Crystal record: Sn4Ge2S3Te3 (P2/m)

The starting structure is that of Sn2GeTe3 (P-3m1), with half of the Te replaced by S in one ordered arrangement.

VASP relaxed the cell in r2SCAN, with PBE PAW potentials (S, Ge_d, Sn_d, Te), a 500 eV cutoff, Gaussian smearing of 0.02 eV. A copy was also relaxed with PBEsol (VASP) and the machine-learned potential PET-MAD-S 1.6.

Computing times, on virtual CPUs of a shared AMD EPYC server
Method | k-points | One run
r2SCAN (VASP) | 3×6×2 | not given
r2SCAN (GPAW) | 3×6×2 | 8.9 min on 8 CPUs
PBEsol (VASP) | 3×6×2 | not given
TASK (GPAW) | 3×6×2 | 4.4 min on 6 CPUs
HSE06 (VASP) | 2×5×2 | not given
PET-MAD-S 1.6 | n/a | under 1 s on 1 CPU
One run is the wall time to compute the 12-atom cell from scratch, at fixed geometry with those k-points, plus any analysis of its bands, orbitals and charges, which differs between methods. Semilocal runs correct the energies, forces and stresses of HSE06 (VASP) for a coarse k-mesh, and a single run's time leaves them out.

A machine-learned potential finds that this structure, once disturbed, distorts and gains at least 59 meV per atom. The formation energy's elemental references include the S8 molecule.

The crystal is monoclinic (P2/m). Its primitive cell in JSON:
{"lattice_angstrom": [[7.3865, 0.0, 0.0495], [0.0, 4.1971, 0.0], [0.0712, 0.0, 10.5821]], "species": ["S", "S", "S", "Ge", "Ge", "Sn", "Sn", "Sn", "Sn", "Te", "Te", "Te"], "fractional": [[0.33, 0.0, 0.6442], [0.0, 0.0, 0.0], [0.67, 0.0, 0.3558], [0.0, 0.0, 0.5], [0.5, 0.5, 0.5], [0.1423, 0.5, 0.8466], [0.3893, 0.0, 0.2], [0.6107, 0.0, 0.8], [0.8577, 0.5, 0.1534], [0.1682, 0.5, 0.3467], [0.8318, 0.5, 0.6533], [0.5, 0.5, 0.0]]}

Method | Formation energy (eV/atom) | Volume per atom (Å³) | Bulk modulus (GPa)
r2SCAN | −0.147 | 27.34 | n/a
PBEsol | −0.207 | 26.19 | n/a
PET-MAD-S 1.6 | −0.175 | 27.47 | 41

It has no band gap in r2SCAN.

At 0 K, PET-MAD-S 1.6 finds it unstable, with imaginary vibration at the zone centre (down to 126i cm⁻¹).